Relaxed structures: Li2BiNbSe6

Hydrostatic pressure was applied to Li2BiNbSe6. The atoms and the lattice relaxed at each pressure.

Li2BiNbSe6 (P4/m), unstable to distortion according to a learned potential, relaxed in PBEsol (VASP):
{"group": "P4/m", "cell": {"a": 6.94, "c": 5.259}, "sites": [["Bi", "1c", 0.5, 0.5, 0], ["Li", "2f", 0, 0.5, 0.5], ["Nb", "1a", 0, 0, 0], ["Se", "1b", 0, 0, 0.5], ["Se", "1d", 0.5, 0.5, 0.5], ["Se", "4j", 0.1117, 0.3489, 0]]}

Li2BiNbSe6 (P4/m), at 0.5 GPa, relaxed in PBEsol (VASP):
{"group": "P4/m", "cell": {"a": 6.919, "c": 5.245}, "sites": [["Bi", "1c", 0.5, 0.5, 0], ["Li", "2f", 0, 0.5, 0.5], ["Nb", "1a", 0, 0, 0], ["Se", "1b", 0, 0, 0.5], ["Se", "1d", 0.5, 0.5, 0.5], ["Se", "4j", 0.1118, 0.3492, 0]]}

Li2BiNbSe6 (P4/m), at 1 GPa, relaxed in PBEsol (VASP):
{"group": "P4/m", "cell": {"a": 6.899, "c": 5.232}, "sites": [["Bi", "1c", 0.5, 0.5, 0], ["Li", "2f", 0, 0.5, 0.5], ["Nb", "1a", 0, 0, 0], ["Se", "1b", 0, 0, 0.5], ["Se", "1d", 0.5, 0.5, 0.5], ["Se", "4j", 0.112, 0.3495, 0]]}

Li2BiNbSe6 (P4/m), at 2 GPa, relaxed in PBEsol (VASP):
{"group": "P4/m", "cell": {"a": 6.861, "c": 5.206}, "sites": [["Bi", "1c", 0.5, 0.5, 0], ["Li", "2f", 0, 0.5, 0.5], ["Nb", "1a", 0, 0, 0], ["Se", "1b", 0, 0, 0.5], ["Se", "1d", 0.5, 0.5, 0.5], ["Se", "4j", 0.1123, 0.3501, 0]]}
